Relaxed structures: ZnTiO3

Films of ZnTiO3 with (0001) faces were cut to different thicknesses. Each has the bulk's composition, and bare surfaces. The in-plane lattice was held at the bulk's, and all atoms relaxed.

The (0001) surface of ZnTiO3 (R-3), 4.6 Å film, relaxed in r2SCAN:
10
Lattice="5.07 0 0 -2.535 4.3908 0 0 0 16.8524" pbc="T T F"
Zn 0 2.927 6.963
O 1.626 0.129 7.345
O 4.146 1.343 7.345
O 1.834 2.919 7.345
Ti 0 0 8.331
Ti 2.535 1.464 8.521
O 3.459 0.12 9.507
O 0.909 1.335 9.507
O 3.236 2.936 9.507
Zn 0 2.927 9.89

The (0001) surface of ZnTiO3 (R-3), 9.2 Å film, relaxed in r2SCAN:
20
Lattice="5.07 0 0 -2.535 4.3908 0 0 0 21.46" pbc="T T F"
Zn 0 2.927 7.085
O 1.65 0.164 7.319
O 4.103 1.347 7.319
O 1.852 2.88 7.319
Ti 0 0 8.138
Ti 2.535 1.464 8.631
O 3.491 0.079 9.498
O 0.858 1.327 9.498
O 3.256 2.984 9.498
Zn 0 2.927 10.404
Zn 0 0 11.056
O -0.858 1.6 11.962
O 1.579 2.848 11.962
O -0.721 4.334 11.962
Ti 2.535 1.464 12.829
Ti 0 2.927 13.322
O 3.218 0.047 14.141
O 0.967 1.58 14.141
O 3.42 2.763 14.141
Zn 0 0 14.375

The (0001) surface of ZnTiO3 (R-3), 13.8 Å film, relaxed in r2SCAN:
30
Lattice="5.07 0 0 -2.535 4.3908 0 0 0 26.0676" pbc="T T F"
Zn 0 2.927 7.069
O 1.649 0.162 7.311
O 4.105 1.347 7.311
O 1.851 2.882 7.311
Ti 0 0 8.139
Ti 2.535 1.464 8.614
O 3.493 0.085 9.491
O 0.862 1.323 9.491
O 3.25 2.983 9.491
Zn 0 2.927 10.376
Zn 0 0 11.081
O -0.852 1.622 11.937
O 1.556 2.842 11.937
O -0.704 4.318 11.937
Ti 2.535 1.464 12.731
Ti 0 2.927 13.336
O 3.239 0.073 14.131
O 0.979 1.549 14.131
O 3.387 2.768 14.131
Zn 0 0 14.986
Zn 2.535 1.464 15.691
O -0.715 1.408 16.577
O 1.673 3.068 16.577
O -0.958 4.306 16.577
Ti 0 2.927 17.454
Ti 0 0 17.929
O 0.684 1.509 18.757
O -1.57 3.044 18.757
O 0.886 4.229 18.757
Zn 2.535 1.464 18.999

The (0001) surface of ZnTiO3 (R-3), 18.4 Å film, relaxed in r2SCAN:
40
Lattice="5.07 0 0 -2.535 4.3908 0 0 0 30.6752" pbc="T T F"
Zn 0 2.927 7.06
O 1.649 0.162 7.302
O 4.105 1.347 7.302
O 1.851 2.882 7.302
Ti 0 0 8.129
Ti 2.535 1.464 8.605
O 3.493 0.084 9.481
O 0.861 1.323 9.481
O 3.25 2.983 9.481
Zn 0 2.927 10.367
Zn 0 0 11.072
O -0.853 1.621 11.929
O 1.557 2.842 11.929
O -0.705 4.319 11.929
Ti 2.535 1.464 12.729
Ti 0 2.927 13.321
O 3.234 0.072 14.123
O 0.981 1.554 14.123
O 3.39 2.764 14.123
Zn 0 0 14.96
Zn 2.535 1.464 15.715
O -0.699 1.391 16.552
O 1.68 3.09 16.552
O -0.981 4.3 16.552
Ti 0 2.927 17.354
Ti 0 0 17.946
O 0.705 1.536 18.747
O -1.557 3.013 18.747
O 0.853 4.233 18.747
Zn 2.535 1.464 19.603
Zn 0 2.927 20.308
O 1.674 0.14 21.194
O 4.112 1.379 21.194
O 1.82 2.871 21.194
Ti 0 0 22.07
Ti 2.535 1.464 22.546
O 3.5 0.117 23.374
O 0.886 1.302 23.374
O 3.219 2.972 23.374
Zn 0 2.927 23.615
